Relaxed structures: CaSi2

The crystal structure of CaSi2 was changed from R-3m to fluorite or AlB2 type. The composition was held, and the atoms and the lattice relaxed within each structure's symmetry.

CaSi2 (R-3m), relaxed in rVV10 (Quantum ESPRESSO):
{"group": "R-3m", "cell": {"a": 3.892, "c": 30.417}, "sites": [["Ca", "6c", 0, 0, 0.0805], ["Si", "6c", 0, 0, 0.1828], ["Si", "6c", 0, 0, 0.3475]]}

CaSi2 (Fm-3m), unstable to distortion according to a learned potential, relaxed in rVV10 (Quantum ESPRESSO):
{"group": "Fm-3m", "cell": {"a": 6.678}, "sites": [["Ca", "4a", 0, 0, 0], ["Si", "8c", 0.25, 0.25, 0.25]]}

CaSi2 (P6/mmm), unstable to distortion according to a learned potential, relaxed in rVV10 (Quantum ESPRESSO):
{"group": "P6/mmm", "cell": {"a": 4.115, "c": 4.257}, "sites": [["Ca", "1a", 0, 0, 0], ["Si", "2d", "1/3", "2/3", 0.5]]}
